Relaxed structures: Rb2Mg2SbBi

In Rb2Mg2SbBi, one Mg atom in 8 was replaced by Na or Ag. All runs used one cell of 24 atoms, in which the atoms and the lattice relaxed.

Na substituting for Mg in Rb2Mg2SbBi (P4mm), 1 in 8, spin-polarized, relaxed in PBE (VASP):
{"group": "Imm2", "cell": {"a": 9.913, "b": 10.077, "c": 17.469}, "sites": [["Bi", "4c", 0.2404, 0.5, 0.3496], ["Bi", "4c", 0.2493, 0.5, 0.846], ["Mg", "2a", 0, 0, 0.2483], ["Mg", "2b", 0, 0.5, 0.2475], ["Mg", "2b", 0, 0.5, 0.7445], ["Mg", "8e", 0.2477, 0.2493, 0.7486], ["Na", "2a", 0, 0, 0.7463], ["Rb", "4c", 0.2471, 0, 0.579], ["Rb", "4c", 0.2494, 0.5, 0.5762], ["Rb", "4d", 0, 0.2475, 0.4263], ["Rb", "4d", 0, 0.2502, 0.9236], ["Sb", "4d", 0, 0.2503, 0.1559], ["Sb", "4d", 0, 0.2596, 0.6529]]}

Ag substituting for Mg in Rb2Mg2SbBi (P4mm), 1 in 8, relaxed in PBE (VASP):
{"group": "Imm2", "cell": {"a": 9.84, "b": 9.895, "c": 17.574}, "sites": [["Ag", "2a", 0, 0, 0.245], ["Bi", "4c", 0.2486, 0.5, 0.3454], ["Bi", "4c", 0.2495, 0.5, 0.8492], ["Mg", "2a", 0, 0, 0.7486], ["Mg", "2b", 0, 0.5, 0.2456], ["Mg", "2b", 0, 0.5, 0.7496], ["Mg", "8e", 0.2446, 0.245, 0.2484], ["Rb", "4c", 0.2473, 0, 0.0787], ["Rb", "4c", 0.249, 0, 0.5776], ["Rb", "4d", 0, 0.2476, 0.9249], ["Rb", "4d", 0, 0.2489, 0.4233], ["Sb", "4d", 0, 0.251, 0.1529], ["Sb", "4d", 0, 0.2512, 0.6566]]}
